Relaxed structures: LiZrNbAg

Biaxial strain was applied to LiZrNbAg in the (100) plane. Positive strain is tensile. Indices refer to the conventional cell of the ordered crystal (Pmm2). The atoms and the rest of the lattice relaxed, so that the only stress is the imposed one.

LiZrNbAg (Pmm2), -1% biaxial strain in the (100) plane, relaxed in PBE (VASP):
{"group": "Pmm2", "cell": {"a": 2.79, "b": 4.407, "c": 11.735}, "sites": [["Ag", "1a", 0, 0, 0.3019], ["Ag", "1d", 0.5, 0.5, 0.6969], ["Li", "1b", 0, 0.5, 0.1882], ["Li", "1c", 0.5, 0, 0.8143], ["Nb", "1c", 0.5, 0, 0.0718], ["Nb", "1d", 0.5, 0.5, 0.4235], ["Zr", "1a", 0, 0, 0.5675], ["Zr", "1b", 0, 0.5, 0.9358]]}

LiZrNbAg (Pmm2), +1% biaxial strain in the (100) plane, relaxed in PBE (VASP):
{"group": "Pmm2", "cell": {"a": 2.756, "b": 4.496, "c": 11.972}, "sites": [["Ag", "1a", 0, 0, 0.3021], ["Ag", "1d", 0.5, 0.5, 0.6968], ["Li", "1b", 0, 0.5, 0.1887], ["Li", "1c", 0.5, 0, 0.8135], ["Nb", "1c", 0.5, 0, 0.0711], ["Nb", "1d", 0.5, 0.5, 0.4243], ["Zr", "1a", 0, 0, 0.5663], ["Zr", "1b", 0, 0.5, 0.9372]]}

LiZrNbAg (Pmm2), +2% biaxial strain in the (100) plane, relaxed in PBE (VASP):
{"group": "Pmm2", "cell": {"a": 2.74, "b": 4.54, "c": 12.09}, "sites": [["Ag", "1a", 0, 0, 0.3022], ["Ag", "1d", 0.5, 0.5, 0.6968], ["Li", "1b", 0, 0.5, 0.1888], ["Li", "1c", 0.5, 0, 0.8132], ["Nb", "1c", 0.5, 0, 0.0708], ["Nb", "1d", 0.5, 0.5, 0.4247], ["Zr", "1a", 0, 0, 0.5657], ["Zr", "1b", 0, 0.5, 0.9378]]}

LiZrNbAg (Pmm2), +2% biaxial strain in the (100) plane, other dimensions held, relaxed in PBE (VASP):
{"group": "Pmm2", "cell": {"a": 2.772, "b": 4.54, "c": 12.09}, "sites": [["Ag", "1a", 0, 0, 0.3025], ["Ag", "1d", 0.5, 0.5, 0.6963], ["Li", "1b", 0, 0.5, 0.1891], ["Li", "1c", 0.5, 0, 0.8132], ["Nb", "1c", 0.5, 0, 0.0706], ["Nb", "1d", 0.5, 0.5, 0.4251], ["Zr", "1a", 0, 0, 0.5652], ["Zr", "1b", 0, 0.5, 0.9382]]}
